Relaxed structures: RuNi2Cu

In RuNi2Cu, every Ru atom was replaced by Co, Mo or Pt. Each began in the structure of RuNi2Cu, and the atoms and the lattice relaxed within its symmetry.

RuNi2Cu (P-6m2), relaxed in PBE (VASP):
{"group": "P-6m2", "cell": {"a": 2.603, "c": 8.22}, "sites": [["Cu", "1b", 0, 0, 0.5], ["Ni", "2h", "1/3", "2/3", 0.2502], ["Ru", "1a", 0, 0, 0]]}

CoNi2Cu (P-6m2), held on the lattice of RuNi2Cu, spin-polarized, relaxed in PBE (VASP):
{"group": "P-6m2", "cell": {"a": 2.603, "c": 8.221}, "sites": [["Co", "1a", 0, 0, 0], ["Cu", "1b", 0, 0, 0.5], ["Ni", "2h", "1/3", "2/3", 0.2416]]}
